Relaxed structures: NiAg11Sn3Sb

Biaxial strain was applied to NiAg11Sn3Sb in the (100) plane. Positive strain is tensile. Indices refer to the conventional cell of the ordered crystal (Pm). The atoms and the rest of the lattice relaxed, so that the only stress is the imposed one.

NiAg11Sn3Sb (Pm), relaxed in PBEsol (VASP):
{"group": "Pm", "cell": {"a": 5.09, "b": 4.71, "c": 11.866, "beta": 90.61}, "sites": [["Ag", "1a", 0.1484, 0, 0.8756], ["Ag", "1a", 0.1617, 0, 0.1254], ["Ag", "1a", 0.1679, 0, 0.3739], ["Ag", "1a", 0.1774, 0, 0.6253], ["Ag", "1a", 0.6738, 0, 0.248], ["Ag", "1a", 0.6855, 0, 0.7481], ["Ag", "1b", 0.3075, 0.5, 0.0007], ["Ag", "1b", 0.3363, 0.5, 0.4999], ["Ag", "1b", 0.8243, 0.5, 0.118], ["Ag", "1b", 0.8406, 0.5, 0.375], ["Ag", "1b", 0.8494, 0.5, 0.63], ["Ni", "1b", 0.8047, 0.5, 0.877], ["Sb", "1b", 0.3414, 0.5, 0.7641], ["Sn", "1a", 0.6716, 0, 0.9895], ["Sn", "1a", 0.6798, 0, 0.5006], ["Sn", "1b", 0.3298, 0.5, 0.249]]}

NiAg11Sn3Sb (Pm), -1% biaxial strain in the (100) plane, relaxed in r2SCAN (VASP):
{"group": "Pm", "cell": {"a": 5.233, "b": 4.699, "c": 11.958, "beta": 91.01}, "sites": [["Ag", "1a", 0.1407, 0, 0.8759], ["Ag", "1a", 0.1566, 0, 0.126], ["Ag", "1a", 0.1693, 0, 0.3739], ["Ag", "1a", 0.1842, 0, 0.6251], ["Ag", "1a", 0.6722, 0, 0.2481], ["Ag", "1a", 0.6922, 0, 0.7462], ["Ag", "1b", 0.2971, 0.5, 0.0004], ["Ag", "1b", 0.3442, 0.5, 0.4985], ["Ag", "1b", 0.8226, 0.5, 0.1186], ["Ag", "1b", 0.8461, 0.5, 0.3743], ["Ag", "1b", 0.8585, 0.5, 0.6297], ["Ni", "1b", 0.7791, 0.5, 0.8817], ["Sb", "1b", 0.3509, 0.5, 0.7643], ["Sn", "1a", 0.6686, 0, 0.9885], ["Sn", "1a", 0.6862, 0, 0.5005], ["Sn", "1b", 0.3315, 0.5, 0.2483]]}

NiAg11Sn3Sb (Pm), -1% biaxial strain in the (100) plane, relaxed in PBEsol (VASP):
{"group": "Pm", "cell": {"a": 5.166, "b": 4.663, "c": 11.749, "beta": 90.87}, "sites": [["Ag", "1a", 0.1424, 0, 0.8759], ["Ag", "1a", 0.1584, 0, 0.1256], ["Ag", "1a", 0.1668, 0, 0.3741], ["Ag", "1a", 0.1791, 0, 0.6259], ["Ag", "1a", 0.673, 0, 0.2473], ["Ag", "1a", 0.6883, 0, 0.747], ["Ag", "1b", 0.3044, 0.5, 0.0007], ["Ag", "1b", 0.3386, 0.5, 0.5001], ["Ag", "1b", 0.8253, 0.5, 0.1181], ["Ag", "1b", 0.8433, 0.5, 0.3748], ["Ag", "1b", 0.8549, 0.5, 0.63], ["Ni", "1b", 0.7977, 0.5, 0.8787], ["Sb", "1b", 0.3485, 0.5, 0.7629], ["Sn", "1a", 0.6669, 0, 0.9895], ["Sn", "1a", 0.6794, 0, 0.5001], ["Sn", "1b", 0.3328, 0.5, 0.2493]]}

NiAg11Sn3Sb (Pm), -2% biaxial strain in the (100) plane, relaxed in r2SCAN (VASP):
{"group": "Pm", "cell": {"a": 5.32, "b": 4.652, "c": 11.837, "beta": 91.26}, "sites": [["Ag", "1a", 0.1334, 0, 0.8761], ["Ag", "1a", 0.1552, 0, 0.1263], ["Ag", "1a", 0.1687, 0, 0.3743], ["Ag", "1a", 0.1836, 0, 0.626], ["Ag", "1a", 0.6736, 0, 0.2473], ["Ag", "1a", 0.6932, 0, 0.7454], ["Ag", "1b", 0.2961, 0.5, 0.0002], ["Ag", "1b", 0.3452, 0.5, 0.4993], ["Ag", "1b", 0.8269, 0.5, 0.1186], ["Ag", "1b", 0.8497, 0.5, 0.3743], ["Ag", "1b", 0.8617, 0.5, 0.6296], ["Ni", "1b", 0.7721, 0.5, 0.8824], ["Sb", "1b", 0.3555, 0.5, 0.7627], ["Sn", "1a", 0.6641, 0, 0.989], ["Sn", "1a", 0.6845, 0, 0.4996], ["Sn", "1b", 0.3365, 0.5, 0.2489]]}

NiAg11Sn3Sb (Pm), -2% biaxial strain in the (100) plane, relaxed in PBEsol (VASP):
{"group": "Pm", "cell": {"a": 5.247, "b": 4.616, "c": 11.63, "beta": 91.24}, "sites": [["Ag", "1a", 0.1353, 0, 0.8762], ["Ag", "1a", 0.1558, 0, 0.126], ["Ag", "1a", 0.1659, 0, 0.3744], ["Ag", "1a", 0.18, 0, 0.6266], ["Ag", "1a", 0.6735, 0, 0.2466], ["Ag", "1a", 0.6905, 0, 0.7458], ["Ag", "1b", 0.3016, 0.5, 0.0006], ["Ag", "1b", 0.3402, 0.5, 0.5007], ["Ag", "1b", 0.8278, 0.5, 0.1182], ["Ag", "1b", 0.8466, 0.5, 0.3747], ["Ag", "1b", 0.8595, 0.5, 0.63], ["Ni", "1b", 0.7918, 0.5, 0.8797], ["Sb", "1b", 0.3548, 0.5, 0.7621], ["Sn", "1a", 0.6615, 0, 0.9894], ["Sn", "1a", 0.6779, 0, 0.4992], ["Sn", "1b", 0.3373, 0.5, 0.2498]]}

NiAg11Sn3Sb (Pm), -3% biaxial strain in the (100) plane, relaxed in r2SCAN (VASP):
{"group": "Pm", "cell": {"a": 5.419, "b": 4.604, "c": 11.717, "beta": 91.5}, "sites": [["Ag", "1a", 0.1248, 0, 0.8767], ["Ag", "1a", 0.1552, 0, 0.1268], ["Ag", "1a", 0.1691, 0, 0.3747], ["Ag", "1a", 0.1817, 0, 0.6269], ["Ag", "1a", 0.6775, 0, 0.2463], ["Ag", "1a", 0.6933, 0, 0.7447], ["Ag", "1b", 0.2969, 0.5, 0.0002], ["Ag", "1b", 0.3452, 0.5, 0.5004], ["Ag", "1b", 0.8337, 0.5, 0.118], ["Ag", "1b", 0.8543, 0.5, 0.374], ["Ag", "1b", 0.8628, 0.5, 0.6296], ["Ni", "1b", 0.7637, 0.5, 0.8821], ["Sb", "1b", 0.357, 0.5, 0.7617], ["Sn", "1a", 0.6587, 0, 0.9896], ["Sn", "1a", 0.6821, 0, 0.4986], ["Sn", "1b", 0.3437, 0.5, 0.2495]]}

NiAg11Sn3Sb (Pm), -3% biaxial strain in the (100) plane, relaxed in PBEsol (VASP):
{"group": "Pm", "cell": {"a": 5.334, "b": 4.569, "c": 11.512, "beta": 91.53}, "sites": [["Ag", "1a", 0.1273, 0, 0.8767], ["Ag", "1a", 0.1541, 0, 0.1266], ["Ag", "1a", 0.1655, 0, 0.3749], ["Ag", "1a", 0.1804, 0, 0.6274], ["Ag", "1a", 0.6754, 0, 0.2459], ["Ag", "1a", 0.6915, 0, 0.7446], ["Ag", "1b", 0.2998, 0.5, 0.0007], ["Ag", "1b", 0.3415, 0.5, 0.5013], ["Ag", "1b", 0.8316, 0.5, 0.1179], ["Ag", "1b", 0.8506, 0.5, 0.3745], ["Ag", "1b", 0.8632, 0.5, 0.63], ["Ni", "1b", 0.7856, 0.5, 0.8799], ["Sb", "1b", 0.3584, 0.5, 0.7617], ["Sn", "1a", 0.6557, 0, 0.9896], ["Sn", "1a", 0.6765, 0, 0.4984], ["Sn", "1b", 0.3428, 0.5, 0.2502]]}

NiAg11Sn3Sb (Pm), -3% biaxial strain in the (100) plane, other dimensions held, relaxed in r2SCAN (VASP):
{"group": "Pm", "cell": {"a": 5.155, "b": 4.604, "c": 11.717, "beta": 90.79}, "sites": [["Ag", "1a", 0.1395, 0, 0.8759], ["Ag", "1a", 0.1583, 0, 0.1258], ["Ag", "1a", 0.1689, 0, 0.3744], ["Ag", "1a", 0.1801, 0, 0.6255], ["Ag", "1a", 0.672, 0, 0.2478], ["Ag", "1a", 0.6861, 0, 0.7469], ["Ag", "1b", 0.3058, 0.5, 0.0009], ["Ag", "1b", 0.3429, 0.5, 0.4999], ["Ag", "1b", 0.8255, 0.5, 0.1182], ["Ag", "1b", 0.8451, 0.5, 0.3744], ["Ag", "1b", 0.8549, 0.5, 0.6297], ["Ni", "1b", 0.7928, 0.5, 0.8786], ["Sb", "1b", 0.3451, 0.5, 0.7635], ["Sn", "1a", 0.6673, 0, 0.9895], ["Sn", "1a", 0.6828, 0, 0.5001], ["Sn", "1b", 0.3329, 0.5, 0.2489]]}

NiAg11Sn3Sb (Pm), -3% biaxial strain in the (100) plane, other dimensions held, relaxed in PBEsol (VASP):
{"group": "Pm", "cell": {"a": 5.09, "b": 4.569, "c": 11.512, "beta": 90.59}, "sites": [["Ag", "1a", 0.1426, 0, 0.8759], ["Ag", "1a", 0.1596, 0, 0.1257], ["Ag", "1a", 0.1661, 0, 0.3745], ["Ag", "1a", 0.1758, 0, 0.6261], ["Ag", "1a", 0.672, 0, 0.2473], ["Ag", "1a", 0.6838, 0, 0.7478], ["Ag", "1b", 0.3116, 0.5, 0.0009], ["Ag", "1b", 0.3381, 0.5, 0.5007], ["Ag", "1b", 0.828, 0.5, 0.1181], ["Ag", "1b", 0.8425, 0.5, 0.3746], ["Ag", "1b", 0.8515, 0.5, 0.6294], ["Ni", "1b", 0.8072, 0.5, 0.8772], ["Sb", "1b", 0.344, 0.5, 0.7619], ["Sn", "1a", 0.6666, 0, 0.9905], ["Sn", "1a", 0.6767, 0, 0.4999], ["Sn", "1b", 0.334, 0.5, 0.2496]]}
